Crystal record: RuIr2Co (I4/mmm)

The starting structure is a calculated one from the Alexandria database (agm003176184).

PBEsol: plane-wave DFT (our DFT code), gave the structure
HSE06: hybrid DFT (our DFT code), at the PBEsol geometry
MACE-MPA-0: machine-learned potential, relaxed for itself
r2SCAN: meta-GGA DFT (VASP), at the PBEsol geometry

Computing times, on virtual CPUs of a shared AMD EPYC server
Method | k-points | One run
PBEsol (our DFT code) | 13×13×13 | 50 s on 1 CPU
r2SCAN (VASP) | 13×13×13 | not given
HSE06 (our DFT code) | 12×12×12 | 43 s on 16 CPUs
MACE-MPA-0 | n/a | under 1 s on 1 CPU
PBEsol+DMFT (w2dynamics) | 10×10×10 | not given
One run is the wall time to compute the 4-atom cell from scratch, at fixed geometry with those k-points, plus any analysis of its bands, orbitals and charges, which differs between methods. DMFT's k-points and times are for primitive cells, which can have fewer atoms, and one run covers its bands and all the iterations of its loop.

The Fermi velocity is from interpolated bands, which at times puts it 10 to 20% too low. HSE06 tends to make a metal's bands too wide and its moments too large, so a GGA is often nearer to measurement. The density of states is a broadened average over interpolated bands, and can be 20% or more from the value at the Fermi level itself. The spins were started parallel, and another order may lie lower.

The crystal is tetragonal, I4/mmm (No. 139), with a = 3.725 Å, c = 7.463 Å. Its sites are Co 2a (0, 0, 0); Ru 2b (0, 0, 1/2); Ir 4d (0, 1/2, 1/4).

Property | Method and value
Formation energy (eV/atom) | PBEsol gives 0.019, MACE-MPA-0 gives 0.012
Spin moment per atom (μB) | PBEsol gives 0.10, HSE06 gives 0.58, r2SCAN gives 0.50
Volume per atom (Å³) | PBEsol gives 12.94, MACE-MPA-0 gives 13.52
Bulk modulus (GPa) | PBEsol gives 332, MACE-MPA-0 gives 330
Density of states at E_F (states/eV per atom) | PBEsol gives 1.25, HSE06 gives 0.67, r2SCAN gives 1.05
Shear modulus (GPa) | PBEsol gives 213, MACE-MPA-0 gives 195
Debye temperature from elasticity (K) | PBEsol gives 490, MACE-MPA-0 gives 474
Highest phonon at Γ (cm⁻¹) | PBEsol gives 254, MACE-MPA-0 gives 196
Mean Fermi velocity (10⁵ m/s) | PBEsol gives 4.2, r2SCAN gives 4.5

It has no band gap in PBEsol, and the states at the Fermi level are mainly Ir d, Co d and Ru d. It has none in HSE06 either. Dynamical mean-field theory (PBEsol+DMFT in w2dynamics; U = 7.3 eV and J = 0.88 eV on Co d; U = 4.7 eV and J = 0.62 eV on Ru d) describes the paramagnet at 600 K. Such results depend on U and J. The paramagnet is a Fermi liquid. It has a mass enhancement of 1.3 and no large unscreened d moment.

At 0 K, PBEsol finds no imaginary vibration at the zone centre.